Relaxed structures: ZnO

Biaxial strain was applied to ZnO in the (111) plane. Positive strain is tensile. The atoms and the rest of the lattice relaxed, so that the only stress is the imposed one.

ZnO (Fm-3m), -2% biaxial strain in the (111) plane, relaxed in PBE (VASP):
{"group": "R-3m", "cell": {"a": 3.006, "c": 7.637}, "sites": [["O", "3b", 0, 0, 0.5], ["Zn", "3a", 0, 0, 0]]}

ZnO (Fm-3m), -1% biaxial strain in the (111) plane, relaxed in PBE (VASP):
{"group": "R-3m", "cell": {"a": 3.037, "c": 7.575}, "sites": [["O", "3b", 0, 0, 0.5], ["Zn", "3a", 0, 0, 0]]}

ZnO (Fm-3m), +1% biaxial strain in the (111) plane, relaxed in PBE (VASP):
{"group": "R-3m", "cell": {"a": 3.098, "c": 7.453}, "sites": [["O", "3b", 0, 0, 0.5], ["Zn", "3a", 0, 0, 0]]}

ZnO (Fm-3m), +2% biaxial strain in the (111) plane, relaxed in PBE (VASP):
{"group": "R-3m", "cell": {"a": 3.129, "c": 7.393}, "sites": [["O", "3b", 0, 0, 0.5], ["Zn", "3a", 0, 0, 0]]}

ZnO (Fm-3m), +2% biaxial strain in the (111) plane, other dimensions held, relaxed in PBE (VASP):
{"group": "R-3m", "cell": {"a": 3.129, "c": 7.514}, "sites": [["O", "3b", 0, 0, 0.5], ["Zn", "3a", 0, 0, 0]]}
